Relaxed structures: VW3

Biaxial strain was applied to VW3 in the (001) plane. Positive strain is tensile. Indices refer to the conventional cell of the ordered crystal (Cmmm). On the cubic axes of the simpler crystal in which V and W aren't told apart, (001) is of the type {110}. The atoms and the rest of the lattice relaxed, so that the only stress is the imposed one.

VW3 (Cmmm), -1% biaxial strain in the (001) plane, relaxed in PBEsol (Quantum ESPRESSO):
{"group": "Cmmm", "cell": {"a": 3.08, "b": 4.391, "c": 8.799}, "sites": [["V", "2a", 0, 0, 0], ["W", "2d", 0, 0, 0.5], ["W", "4l", 0, 0.5, 0.243]]}

VW3 (Cmmm), -0.5% biaxial strain in the (001) plane, relaxed in PBEsol (Quantum ESPRESSO):
{"group": "Cmmm", "cell": {"a": 3.096, "b": 4.413, "c": 8.761}, "sites": [["V", "2a", 0, 0, 0], ["W", "2d", 0, 0, 0.5], ["W", "4l", 0, 0.5, 0.243]]}

VW3 (Cmmm), +0.5% biaxial strain in the (001) plane, relaxed in PBEsol (Quantum ESPRESSO):
{"group": "Cmmm", "cell": {"a": 3.127, "b": 4.457, "c": 8.679}, "sites": [["V", "2a", 0, 0, 0], ["W", "2d", 0, 0, 0.5], ["W", "4l", 0, 0.5, 0.243]]}

VW3 (Cmmm), +1% biaxial strain in the (001) plane, relaxed in PBEsol (Quantum ESPRESSO):
{"group": "Cmmm", "cell": {"a": 3.143, "b": 4.48, "c": 8.638}, "sites": [["V", "2a", 0, 0, 0], ["W", "2d", 0, 0, 0.5], ["W", "4l", 0, 0.5, 0.2429]]}

VW3 (Cmmm), +1% biaxial strain in the (001) plane, other dimensions held, relaxed in PBEsol (Quantum ESPRESSO):
{"group": "Cmmm", "cell": {"a": 3.143, "b": 4.48, "c": 8.721}, "sites": [["V", "2a", 0, 0, 0], ["W", "2d", 0, 0, 0.5], ["W", "4l", 0, 0.5, 0.2433]]}
